Relaxed structures: ZrTiO4

In ZrTiO4, every Ti atom was replaced by Si, Nb or Hf. Each began in the structure of ZrTiO4, and the atoms and the lattice relaxed within its symmetry.

ZrSiO4 (P4/mmm), unstable to distortion according to a learned potential, relaxed in PBEsol (VASP):
{"group": "P4/mmm", "cell": {"a": 3.41, "c": 4.893}, "sites": [["O", "4i", 0, 0.5, 0.2305], ["Si", "1a", 0, 0, 0], ["Zr", "1d", 0.5, 0.5, 0.5]]}

ZrHfO4 (P4/mmm), held on the lattice of ZrTiO4, relaxed in PBEsol (VASP):
{"group": "P4/mmm", "cell": {"a": 3.488, "c": 4.939}, "sites": [["Hf", "1a", 0, 0, 0], ["O", "4i", 0, 0.5, 0.2479], ["Zr", "1d", 0.5, 0.5, 0.5]]}
